Trigonal W4Al2CN from first principles

This crystal was built from Ti4Al2CN (P-3m1; itself made from Ti2AlN by substitution) by replacing Ti by W.

How was it computed?
The geometry is from PBEsol (420 eV cutoff) under symmetry constraints. Values from the machine-learned potential PET-MAD-S 1.6 and r2SCAN follow a separate relaxation.

Computing times, on virtual CPUs of a shared Intel Xeon (Granite Rapids) server
Method | k-points | One run
PBEsol | 14×14×3 | 32 s on 1 CPU
r2SCAN | 14×14×3 | 30 s on 1 CPU
PET-MAD-S 1.6 | n/a | under 1 s on 1 CPU
One run is the wall time to compute the 8-atom cell from scratch, at fixed geometry with those k-points, plus any analysis of its bands, orbitals and charges, which differs between methods.

The density of states is a broadened average over interpolated bands, and can be 20% or more from the value at the Fermi level itself. PBEsol: This metal's shear constants change too much with the k-mesh or smearing to give. The formation energy's elemental references include diamond-cubic C.

Where are the atoms?
{"space_group": "P-3m1 (No. 164)", "abc_angstrom": [2.867, 2.867, 14.39], "angles": [90, 90, 120], "sites": [["C", "1a", 0, 0, 0], ["N", "1b", 0, 0, 0.5], ["Al", "2d", 0.6667, 0.3333, 0.2471], ["W", "2d", 0.3333, 0.6667, 0.093], ["W", "2d", 0.3333, 0.6667, 0.4029]]}

What does the calculation predict?
Property | PBEsol | PET-MAD-S 1.6 | r2SCAN
Formation energy (eV/atom) | −0.041 | −0.045 | −0.003
Volume per atom (Å³) | 12.80 | 12.81 | 12.91
Bulk modulus (GPa) | 259 | 226 | n/a
Density of states at E_F (states/eV per atom) | 0.75 | n/a | 0.69
Highest phonon at Γ (cm⁻¹) | 744 | 705 | 723

It has no band gap in PBEsol, and the states at the Fermi level are mainly W d.

What is known of its stability?
At 0 K, PBEsol finds an imaginary vibration in a supercell of 144 atoms, which may only come from too few k-points.